Relaxed structures: Zn6Se3TeS2

In Zn6Se3TeS2, every Zn atom was replaced by Cd, Hg or Pb. Each began in the structure of Zn6Se3TeS2, and the atoms and the lattice relaxed within its symmetry.

Cd6Se3TeS2 (P2), relaxed in PBEsol:
{"group": "P2", "cell": {"a": 7.355, "b": 4.147, "c": 9.713, "beta": 90.03}, "sites": [["Cd", "1b", 0, 0.561, 0.5], ["Cd", "1d", 0.5, 0.9731, 0.5], ["Cd", "2e", 0.2359, 0.2566, 0.1852], ["Cd", "2e", 0.2443, 0.7309, 0.8311], ["S", "2e", 0.249, 0.7558, 0.3383], ["Se", "1a", 0, 0.4807, 0], ["Se", "2e", 0.2409, 0.2375, 0.6574], ["Te", "1c", 0.5, 0.0236, 0]]}

Hg6Se3TeS2 (P2), relaxed in PBEsol:
{"group": "P2", "cell": {"a": 7.514, "b": 4.22, "c": 9.757, "beta": 95.51}, "sites": [["Hg", "1b", 0, 0.3021, 0.5], ["Hg", "1d", 0.5, 0.8594, 0.5], ["Hg", "2e", 0.2084, 0.2595, 0.1654], ["Hg", "2e", 0.2777, 0.7319, 0.8219], ["S", "2e", 0.2586, 0.2771, 0.6628], ["Se", "1a", 0, 0.6111, 0], ["Se", "2e", 0.221, 0.7983, 0.3412], ["Te", "1c", 0.5, 0.0939, 0]]}

Pb6Se3TeS2 (P2), relaxed in PBEsol:
{"group": "P2", "cell": {"a": 7.465, "b": 4.317, "c": 10.563, "beta": 90.04}, "sites": [["Pb", "1b", 0, 0.6658, 0.5], ["Pb", "1d", 0.5, 0.1819, 0.5], ["Pb", "2e", 0.1633, 0.1804, 0.1767], ["Pb", "2e", 0.3312, 0.665, 0.8202], ["S", "2e", 0.3333, 0.6576, 0.3373], ["Se", "1a", 0, 0.6607, 0], ["Se", "2e", 0.1666, 0.1621, 0.6597], ["Te", "1c", 0.5, 0.1614, 0]]}
